PbCa3S4 (Cmmm)

This crystal was derived from SrCa3S4 (Cmmm) by replacing Sr by Pb.

How was it computed?
HSE06: hybrid DFT (VASP), gave the structure
r2SCAN: meta-GGA DFT (VASP), relaxed for itself
PET-OMat-S: machine-learned potential, relaxed for itself
PBEsol: plane-wave DFT (Quantum ESPRESSO), relaxed for itself

Computing times, on virtual CPUs of a shared Intel Xeon server
Method | k-points | One run
HSE06 (VASP) | 2×2×4 | not given
PBEsol (Quantum ESPRESSO) | 4×4×6 | 2.5 min on 2 CPUs
r2SCAN (VASP) | 4×4×6 | not given
DD-PBE0 (VASP) | 2×2×4 | not given
PET-OMat-S | n/a | under 1 s on 1 CPU
One run is the wall time to compute the 8-atom cell from scratch, at fixed geometry with those k-points, plus any analysis of its bands, orbitals and charges, which differs between methods. One run of DD-PBE0 (VASP) leaves out the run for its permittivity. Semilocal runs correct the energies, forces and stresses of HSE06 (VASP) for a coarse k-mesh, and a single run's time leaves them out.

Spin-orbit coupling is left out of the properties listed below, though the crystal holds Pb. The formation energy's elemental references include the S8 molecule. The HSE06 k-mesh is coarse, which can put its gap about 0.05 eV off.

Where are the atoms?
{"space_group": "Cmmm (No. 65)", "abc_angstrom": [8.193, 11.567, 4.08], "angles": [90, 90, 90], "sites": [["S", "4h", 0.26, 0, 0.5], ["S", "4i", 0, 0.2546, 0], ["Ca", "2b", 0, 0.5, 0], ["Ca", "4f", 0.25, 0.25, 0.5], ["Pb", "2a", 0, 0, 0]]}

Ca has 6 S at 2.83 to 2.89 Å; Pb has 6 S at 2.94 to 2.95 Å.

What does the calculation predict?
Band gap (eV): HSE06 gives 3.14, r2SCAN gives 2.62, PBEsol gives 2.04
Formation energy (eV/atom): HSE06 gives −1.846, r2SCAN gives −1.995, PET-OMat-S gives −1.740, PBEsol gives −1.792
Volume per atom (Å³): HSE06 gives 24.17, r2SCAN gives 24.21, PET-OMat-S gives 24.42, PBEsol gives 23.33
Bulk modulus (GPa): PET-OMat-S gives 55
Harmonic-mean electron mass (m_e): r2SCAN gives 0.495, PBEsol gives 0.472
Harmonic-mean hole mass (m_e): r2SCAN gives 0.70, PBEsol gives 0.65

In HSE06 the gap is indirect; the valence edge is mainly S p and Pb s; the conduction edge is mainly Ca d.

What is known of its stability?
At 0 K, PET-OMat-S finds no imaginary vibration in a supercell of 16 atoms.